Relaxed structures: Y4GaTeSe2

In Y4GaTeSe2, one Ga atom in 4 was replaced by Al or Sn. All runs used one cell of 32 atoms, in which the atoms and the lattice relaxed.

Y4GaTeSe2 (P2/m), relaxed in r2SCAN+rVV10:
{"group": "P2/m", "cell": {"a": 7.218, "b": 4.109, "c": 7.321, "beta": 108.92}, "sites": [["Ga", "1a", 0, 0, 0], ["Se", "1e", 0.5, 0.5, 0], ["Se", "1g", 0.5, 0, 0.5], ["Te", "1f", 0, 0.5, 0.5], ["Y", "2m", 0.255, 0, 0.7727], ["Y", "2n", 0.2465, 0.5, 0.236]]}

Y4GaTeSe2 (P2/m), relaxed in HISS:
{"group": "P2/m", "cell": {"a": 7.229, "b": 4.128, "c": 7.333, "beta": 109.09}, "sites": [["Ga", "1a", 0, 0, 0], ["Se", "1e", 0.5, 0.5, 0], ["Se", "1g", 0.5, 0, 0.5], ["Te", "1f", 0, 0.5, 0.5], ["Y", "2m", 0.2532, 0, 0.7732], ["Y", "2n", 0.2449, 0.5, 0.2347]]}

Y4GaTeSe2 (P2/m), relaxed in HSE06:
{"group": "P2/m", "cell": {"a": 7.238, "b": 4.102, "c": 7.342, "beta": 108.86}, "sites": [["Ga", "1a", 0, 0, 0], ["Se", "1e", 0.5, 0.5, 0], ["Se", "1g", 0.5, 0, 0.5], ["Te", "1f", 0, 0.5, 0.5], ["Y", "2m", 0.2551, 0, 0.7728], ["Y", "2n", 0.2473, 0.5, 0.237]]}

Al substituting for Ga in Y4GaTeSe2 (P2/m), 1 in 4, relaxed in r2SCAN:
{"group": "C2/m", "cell": {"a": 14.54, "b": 16.475, "c": 8.512, "beta": 125.05}, "sites": [["Al", "2a", 0, 0, 0], ["Ga", "2b", 0, 0.5, 0], ["Ga", "4g", 0, 0.2487, 0], ["Se", "2c", 0, 0, 0.5], ["Se", "2d", 0, 0.5, 0.5], ["Se", "4h", 0, 0.2511, 0.5], ["Se", "8j", 0.2494, 0.3747, 0], ["Te", "8j", 0.2498, 0.1249, 0.5001], ["Y", "4i", 0.2397, 0.5, 0.2257], ["Y", "4i", 0.2454, 0, 0.2305], ["Y", "8j", 0.0048, 0.3749, 0.7653], ["Y", "8j", 0.0056, 0.1263, 0.7598], ["Y", "8j", 0.24, 0.2498, 0.2264]]}

Al substituting for Ga in Y4GaTeSe2 (P2/m), 1 in 4, relaxed in PBEsol:
{"group": "C2/m", "cell": {"a": 14.377, "b": 16.109, "c": 8.449, "beta": 125.39}, "sites": [["Al", "2a", 0, 0, 0], ["Ga", "2b", 0, 0.5, 0], ["Ga", "4g", 0, 0.2481, 0], ["Se", "2c", 0, 0, 0.5], ["Se", "2d", 0, 0.5, 0.5], ["Se", "4h", 0, 0.2514, 0.5], ["Se", "8j", 0.2493, 0.3747, 0], ["Te", "8j", 0.2496, 0.1248, 0.4998], ["Y", "4i", 0.243, 0.5, 0.2276], ["Y", "4i", 0.249, 0, 0.2326], ["Y", "8j", 0.0049, 0.375, 0.7606], ["Y", "8j", 0.006, 0.1263, 0.755], ["Y", "8j", 0.2435, 0.2498, 0.2288]]}

Al substituting for Ga in Y4GaTeSe2 (P2/m), 1 in 4, relaxed in r2SCAN+rVV10:
{"group": "C2/m", "cell": {"a": 14.487, "b": 16.366, "c": 8.493, "beta": 125.1}, "sites": [["Al", "2a", 0, 0, 0], ["Ga", "2b", 0, 0.5, 0], ["Ga", "4g", 0, 0.2485, 0], ["Se", "2c", 0, 0, 0.5], ["Se", "2d", 0, 0.5, 0.5], ["Se", "4h", 0, 0.2512, 0.5], ["Se", "8j", 0.2494, 0.3747, 0], ["Te", "8j", 0.2497, 0.1249, 0.5], ["Y", "4i", 0.2403, 0.5, 0.2261], ["Y", "4i", 0.2461, 0, 0.2309], ["Y", "8j", 0.0048, 0.3749, 0.7644], ["Y", "8j", 0.0057, 0.1263, 0.7588], ["Y", "8j", 0.2407, 0.2497, 0.227]]}

Al substituting for Ga in Y4GaTeSe2 (P2/m), 1 in 4, relaxed in HISS:
{"group": "C2/m", "cell": {"a": 14.54, "b": 16.326, "c": 8.525, "beta": 125.11}, "sites": [["Al", "2a", 0, 0, 0], ["Ga", "2b", 0, 0.5, 0], ["Ga", "4g", 0, 0.2478, 0], ["Se", "2c", 0, 0, 0.5], ["Se", "2d", 0, 0.5, 0.5], ["Se", "4h", 0, 0.251, 0.5], ["Se", "8j", 0.2493, 0.3747, 0.0001], ["Te", "8j", 0.2498, 0.1249, 0.5002], ["Y", "4i", 0.239, 0.5, 0.2252], ["Y", "4i", 0.2452, 0, 0.2304], ["Y", "8j", 0.0047, 0.3747, 0.7648], ["Y", "8j", 0.0055, 0.1259, 0.7586], ["Y", "8j", 0.2397, 0.2496, 0.2262]]}

Al substituting for Ga in Y4GaTeSe2 (P2/m), 1 in 4, relaxed in HSE06:
{"group": "C2/m", "cell": {"a": 14.542, "b": 16.294, "c": 8.537, "beta": 125.18}, "sites": [["Al", "2a", 0, 0, 0], ["Ga", "2b", 0, 0.5, 0], ["Ga", "4g", 0, 0.2479, 0], ["Se", "2c", 0, 0, 0.5], ["Se", "2d", 0, 0.5, 0.5], ["Se", "4h", 0, 0.251, 0.5], ["Se", "8j", 0.2493, 0.3747, 0.0001], ["Te", "8j", 0.2498, 0.1249, 0.5002], ["Y", "4i", 0.2401, 0.5, 0.2257], ["Y", "4i", 0.246, 0, 0.2307], ["Y", "8j", 0.0047, 0.3748, 0.7632], ["Y", "8j", 0.0055, 0.1259, 0.7574], ["Y", "8j", 0.2408, 0.2496, 0.2268]]}

Sn substituting for Ga in Y4GaTeSe2 (P2/m), 1 in 4, relaxed in r2SCAN:
{"group": "C2/m", "cell": {"a": 14.492, "b": 16.752, "c": 8.44, "beta": 124.81}, "sites": [["Ga", "2b", 0, 0.5, 0], ["Ga", "4g", 0, 0.2504, 0], ["Se", "2c", 0, 0, 0.5], ["Se", "2d", 0, 0.5, 0.5], ["Se", "4h", 0, 0.253, 0.5], ["Se", "8j", 0.25, 0.1252, 0.9997], ["Sn", "2a", 0, 0, 0], ["Te", "8j", 0.2493, 0.1248, 0.4987], ["Y", "4i", 0.2397, 0.5, 0.2263], ["Y", "4i", 0.2488, 0.5, 0.7644], ["Y", "8j", 0.0049, 0.3757, 0.7681], ["Y", "8j", 0.006, 0.1306, 0.7604], ["Y", "8j", 0.2398, 0.2502, 0.2264]]}

Sn substituting for Ga in Y4GaTeSe2 (P2/m), 1 in 4, relaxed in PBEsol:
{"group": "C2/m", "cell": {"a": 14.333, "b": 16.339, "c": 8.379, "beta": 125.04}, "sites": [["Ga", "2b", 0, 0.5, 0], ["Ga", "4g", 0, 0.2509, 0], ["Se", "2c", 0, 0, 0.5], ["Se", "2d", 0, 0.5, 0.5], ["Se", "4h", 0, 0.2535, 0.5], ["Se", "8j", 0.2498, 0.3748, 0.0002], ["Sn", "2a", 0, 0, 0], ["Te", "8j", 0.2491, 0.1247, 0.4986], ["Y", "4i", 0.2431, 0.5, 0.228], ["Y", "4i", 0.2468, 0.5, 0.764], ["Y", "8j", 0.0049, 0.3758, 0.7614], ["Y", "8j", 0.0065, 0.1297, 0.7554], ["Y", "8j", 0.2436, 0.2502, 0.2289]]}

Sn substituting for Ga in Y4GaTeSe2 (P2/m), 1 in 4, relaxed in r2SCAN+rVV10:
{"group": "C2/m", "cell": {"a": 14.431, "b": 16.671, "c": 8.407, "beta": 124.82}, "sites": [["Ga", "2b", 0, 0.5, 0], ["Ga", "4g", 0, 0.2504, 0], ["Se", "2c", 0, 0, 0.5], ["Se", "2d", 0, 0.5, 0.5], ["Se", "4h", 0, 0.2531, 0.5], ["Se", "8j", 0.25, 0.1252, 0.9997], ["Sn", "2a", 0, 0, 0], ["Te", "8j", 0.2493, 0.1248, 0.4987], ["Y", "4i", 0.2404, 0.5, 0.2268], ["Y", "4i", 0.2485, 0.5, 0.7641], ["Y", "8j", 0.0049, 0.3757, 0.7671], ["Y", "8j", 0.006, 0.1305, 0.7596], ["Y", "8j", 0.2405, 0.2502, 0.2271]]}

Sn substituting for Ga in Y4GaTeSe2 (P2/m), 1 in 4, relaxed in HISS:
{"group": "C2/m", "cell": {"a": 14.448, "b": 16.741, "c": 8.41, "beta": 124.75}, "sites": [["Ga", "2b", 0, 0.5, 0], ["Ga", "4g", 0, 0.2503, 0], ["Se", "2c", 0, 0, 0.5], ["Se", "2d", 0, 0.5, 0.5], ["Se", "4h", 0, 0.2528, 0.5], ["Se", "8j", 0.2499, 0.1251, 0.9998], ["Sn", "2a", 0, 0, 0], ["Te", "8j", 0.2493, 0.1248, 0.4986], ["Y", "4i", 0.2394, 0.5, 0.2265], ["Y", "4i", 0.2491, 0.5, 0.764], ["Y", "8j", 0.0049, 0.3757, 0.769], ["Y", "8j", 0.0059, 0.1307, 0.7614], ["Y", "8j", 0.2394, 0.2502, 0.2266]]}

Sn substituting for Ga in Y4GaTeSe2 (P2/m), 1 in 4, relaxed in HSE06:
{"group": "C2/m", "cell": {"a": 14.447, "b": 16.721, "c": 8.412, "beta": 124.78}, "sites": [["Ga", "2b", 0, 0.5, 0], ["Ga", "4g", 0, 0.2505, 0], ["Se", "2c", 0, 0, 0.5], ["Se", "2d", 0, 0.5, 0.5], ["Se", "4h", 0, 0.2529, 0.5], ["Se", "8j", 0.2499, 0.1251, 0.9998], ["Sn", "2a", 0, 0, 0], ["Te", "8j", 0.2492, 0.1248, 0.4986], ["Y", "4i", 0.2404, 0.5, 0.227], ["Y", "4i", 0.2488, 0.5, 0.7641], ["Y", "8j", 0.0049, 0.3758, 0.7672], ["Y", "8j", 0.006, 0.1305, 0.7602], ["Y", "8j", 0.2404, 0.2502, 0.2272]]}
